Trigonal MgScAlHfO6 from first principles

MgScAlHfO6 was derived from MgGa2HfO6 (R3) by replacing 50% of the Ga by Al in an ordered pattern, then replacing Ga by Sc.

Method
The geometry is from r2SCAN (VASP, 520 eV cutoff) under symmetry constraints. Values from the hybrid HSE06 (VASP) and PBEsol (VASP) follow a separate relaxation.

Computing times, on virtual CPUs of a shared AMD EPYC server
Method | k-points | One run
r2SCAN (VASP) | 6×6×6 | 4.4 min on 1 CPU
PBEsol (VASP) | 6×6×6 | 78 s on 1 CPU
r2SCAN+rVV10 (VASP) | 6×6×6 | 4.2 min on 2 CPUs
DD-r2SCANH (VASP) | 4×4×4 | 9.5 min on 16 CPUs
HSE06 (VASP) | 3×3×3 | 2.9 min on 16 CPUs
RPA@r2SCAN (VASP) | n/a | 33 min on 16 CPUs
One run is the wall time to compute the 10-atom cell from scratch, at fixed geometry with those k-points, plus any analysis of its bands, orbitals and charges, which differs between methods. One run of DD-r2SCANH (VASP) leaves out the run for its permittivity. Semilocal runs correct the energies, forces and stresses of HSE06 (VASP) for a coarse k-mesh, and a single run's time leaves them out. The RPA's time for a cell covers about twenty starts of its program, on the primitive cell and several k-meshes, which count as one run.

The HSE06 k-mesh is coarse, which can put its gap about 0.05 eV off.

Structure
data_MgScAlHfO6
_symmetry_space_group_name_H-M 'R3'
_symmetry_Int_Tables_number 146
_cell_length_a 5.149
_cell_length_b 5.149
_cell_length_c 14
_cell_angle_alpha 90
_cell_angle_beta 90
_cell_angle_gamma 120
loop_
_atom_site_label
_atom_site_fract_x
_atom_site_fract_y
_atom_site_fract_z
O1 0.2925 0.0041 0.1097
O2 0.3019 0.3415 0.2689
Mg1 0 0 0.9959
Al1 0 0 0.2057
Sc1 0 0 0.7094
Hf1 0 0 0.5006

Hf has 6 O at 2.02 to 2.14 Å; Mg has 6 O at 2.08 to 2.19 Å; Sc has 6 O at 2.05 to 2.19 Å.

Properties
Property | Method and value
Band gap (eV) | r2SCAN gives 5.15, HSE06 gives 6.43, PBEsol gives 4.56
Formation energy (eV/atom) | r2SCAN gives −3.525, HSE06 gives −3.368, PBEsol gives −3.300
Volume per atom (Å³) | r2SCAN gives 10.71, HSE06 gives 10.70, PBEsol gives 10.68
Mean static permittivity | PBEsol gives 15.5
Bulk modulus (GPa) | r2SCAN gives 193, PBEsol gives 186
Harmonic-mean electron mass (m_e) | r2SCAN gives 1.972, HSE06 gives 1.711, PBEsol gives 1.802

In r2SCAN the gap is indirect; the valence edge is mainly O p; the conduction edge is mainly Sc d and Hf d.

Stability
At 0 K, PBEsol finds no imaginary vibration at the zone centre. The RPA's numerical error is about 5 meV per atom in a crystal with a clear gap and 15 in one without, or at times three times that, so it doesn't resolve smaller differences. In RPA@r2SCAN (VASP), at the r2SCAN geometry, this crystal's formation energy from the elements is −3.489 eV/atom.